Crystal record: PdNiCuSb (Pmmm)

PdNiCuSb was modelled from PdNiCuSn (Pmmm; itself made from Pd2CuSn by substitution) by replacing Sn by Sb.

How was it computed?
Our DFT code relaxed the cell in r2SCAN, with our DFT code's soft PAW datasets, plane waves to 500 eV, Gaussian smearing of 0.1 eV. A copy was also relaxed with the hybrid HSE06 (our DFT code), PBEsol (VASP) and the machine-learned potential SevenNet-0.

Computing times, on virtual CPUs of a shared AMD EPYC server
Method | k-points | One run
r2SCAN (our DFT code) | 10×10×9 | 60 s on 1 CPU
r2SCAN (VASP) | 10×10×9 | not given
PBEsol (VASP) | 10×10×9 | not given
r2SCAN (our DFT code, second run) | 10×10×9 | 39 s on 1 CPU
HSE06 (our DFT code) | 8×8×7 | 88 s on 2 CPUs
SevenNet-0 | n/a | under 1 s on 1 CPU
One run is the wall time to compute the 4-atom cell from scratch, at fixed geometry with those k-points, plus any analysis of its bands, orbitals and charges, which differs between methods.

The properties listed below are for a state with no moment on Ni. HSE06 tends to make a metal's bands too wide and its moments too large, so a GGA is often nearer to measurement. The density of states is a broadened average over interpolated bands, and can be 20% or more from the value at the Fermi level itself.

Where are the atoms?
Orthorhombic, Pmmm (No. 47), with a = 3.756 Å, b = 3.789 Å, c = 4.049 Å
Ni 1f (1/2, 1/2, 0)
Cu 1d (1/2, 0, 1/2)
Pd 1g (0, 1/2, 1/2)
Sb 1a (0, 0, 0)

What does the calculation predict?
Property | Method and value
Formation energy (eV/atom) | r2SCAN gives −0.104, HSE06 gives −0.248, PBEsol gives −0.164, SevenNet-0 gives −0.188
Volume per atom (Å³) | r2SCAN gives 14.41, HSE06 gives 14.45, PBEsol gives 14.17, SevenNet-0 gives 14.89
Bulk modulus (GPa) | HSE06 gives 146, SevenNet-0 gives 134
Density of states at E_F (states/eV per atom) | r2SCAN gives 0.66, HSE06 gives 0.40, PBEsol gives 0.69
Shear modulus (GPa) | HSE06 gives 42, SevenNet-0 gives 18
Debye temperature from elasticity (K) | HSE06 gives 281, SevenNet-0 gives 187
Highest phonon at Γ (cm⁻¹) | HSE06 gives 212, SevenNet-0 gives 181

It has no band gap in r2SCAN. It has none in HSE06 either.

What is known of its stability?
At 0 K, LDA in our DFT code finds no imaginary vibration at the zone centre, though SevenNet-0 finds it unstable, with imaginary vibration in a supercell of 32 atoms (down to 47i cm⁻¹).